Relaxed structures: TiVSn2S8

Biaxial strain was applied to TiVSn2S8 in the (001) plane. Positive strain is tensile. Indices refer to the conventional cell of the ordered crystal (P2/m). The atoms and the rest of the lattice relaxed, so that the only stress is the imposed one.

TiVSn2S8 (P2/m), spin-polarized, relaxed in rev-vdW-DF2 (VASP):
{"group": "P2/m", "cell": {"a": 5.587, "b": 7.018, "c": 6.293, "beta": 90.0}, "sites": [["S", "2m", 0.2534, 0, 0.6966], ["S", "2n", 0.2611, 0.5, 0.6867], ["S", "4o", 0.2489, 0.2438, 0.1495], ["Sn", "2k", 0, 0.2508, 0.5], ["Ti", "1b", 0, 0.5, 0], ["V", "1a", 0, 0, 0]]}

TiVSn2S8 (P2/m), -1% biaxial strain in the (001) plane, spin-polarized, relaxed in r2SCAN+D3(BJ) (VASP):
{"group": "P2/m", "cell": {"a": 5.654, "b": 6.949, "c": 6.253, "beta": 90.43}, "sites": [["S", "2m", 0.2488, 0, 0.6867], ["S", "2n", 0.2551, 0.5, 0.6808], ["S", "4o", 0.2455, 0.2455, 0.1534], ["Sn", "2k", 0, 0.25, 0.5], ["Ti", "1b", 0, 0.5, 0], ["V", "1a", 0, 0, 0]]}

TiVSn2S8 (P2/m), -1% biaxial strain in the (001) plane, spin-polarized, relaxed in rev-vdW-DF2 (VASP):
{"group": "P2/m", "cell": {"a": 5.531, "b": 6.948, "c": 6.32, "beta": 90.29}, "sites": [["S", "2m", 0.2563, 0, 0.3037], ["S", "2n", 0.2638, 0.5, 0.3136], ["S", "4o", 0.2516, 0.2439, 0.8509], ["Sn", "2k", 0, 0.2507, 0.5], ["Ti", "1b", 0, 0.5, 0], ["V", "1a", 0, 0, 0]]}

TiVSn2S8 (P2/m), +1% biaxial strain in the (001) plane, spin-polarized, relaxed in r2SCAN+D3(BJ) (VASP):
{"group": "P2/m", "cell": {"a": 5.768, "b": 7.09, "c": 6.206, "beta": 90.96}, "sites": [["S", "2m", 0.2429, 0, 0.6875], ["S", "2n", 0.2496, 0.5, 0.6815], ["S", "4o", 0.2401, 0.2454, 0.1541], ["Sn", "2k", 0, 0.2501, 0.5], ["Ti", "1b", 0, 0.5, 0], ["V", "1a", 0, 0, 0]]}

TiVSn2S8 (P2/m), +1% biaxial strain in the (001) plane, spin-polarized, relaxed in rev-vdW-DF2 (VASP):
{"group": "P2/m", "cell": {"a": 5.643, "b": 7.088, "c": 6.268, "beta": 90.3}, "sites": [["S", "2m", 0.2505, 0, 0.697], ["S", "2n", 0.2583, 0.5, 0.6871], ["S", "4o", 0.2462, 0.2437, 0.15], ["Sn", "2k", 0, 0.2508, 0.5], ["Ti", "1b", 0, 0.5, 0], ["V", "1a", 0, 0, 0]]}

TiVSn2S8 (P2/m), +2% biaxial strain in the (001) plane, spin-polarized, relaxed in r2SCAN+D3(BJ) (VASP):
{"group": "P2/m", "cell": {"a": 5.826, "b": 7.16, "c": 6.184, "beta": 91.25}, "sites": [["S", "2m", 0.2398, 0, 0.6883], ["S", "2n", 0.2468, 0.5, 0.6821], ["S", "4o", 0.2373, 0.2454, 0.1548], ["Sn", "2k", 0, 0.2503, 0.5], ["Ti", "1b", 0, 0.5, 0], ["V", "1a", 0, 0, 0]]}

TiVSn2S8 (P2/m), +2% biaxial strain in the (001) plane, spin-polarized, relaxed in rev-vdW-DF2 (VASP):
{"group": "P2/m", "cell": {"a": 5.699, "b": 7.159, "c": 6.243, "beta": 90.61}, "sites": [["S", "2m", 0.2476, 0, 0.6976], ["S", "2n", 0.2556, 0.5, 0.6878], ["S", "4o", 0.2435, 0.2436, 0.1506], ["Sn", "2k", 0, 0.2509, 0.5], ["Ti", "1b", 0, 0.5, 0], ["V", "1a", 0, 0, 0]]}

TiVSn2S8 (P2/m), +2% biaxial strain in the (001) plane, other dimensions held, spin-polarized, relaxed in r2SCAN+D3(BJ) (VASP):
{"group": "P2/m", "cell": {"a": 5.825, "b": 7.16, "c": 6.229, "beta": 90.71}, "sites": [["S", "2m", 0.239, 0, 0.6865], ["S", "2n", 0.2459, 0.5, 0.6802], ["S", "4o", 0.2364, 0.2455, 0.153], ["Sn", "2k", 0, 0.2502, 0.5], ["Ti", "1b", 0, 0.5, 0], ["V", "1a", 0, 0, 0]]}

TiVSn2S8 (P2/m), +2% biaxial strain in the (001) plane, other dimensions held, spin-polarized, relaxed in rev-vdW-DF2 (VASP):
{"group": "P2/m", "cell": {"a": 5.699, "b": 7.159, "c": 6.293, "beta": 90.0}, "sites": [["S", "2m", 0.2468, 0, 0.696], ["S", "2n", 0.2544, 0.5, 0.6859], ["S", "4o", 0.2425, 0.2436, 0.1486], ["Sn", "2k", 0, 0.2507, 0.5], ["Ti", "1b", 0, 0.5, 0], ["V", "1a", 0, 0, 0]]}
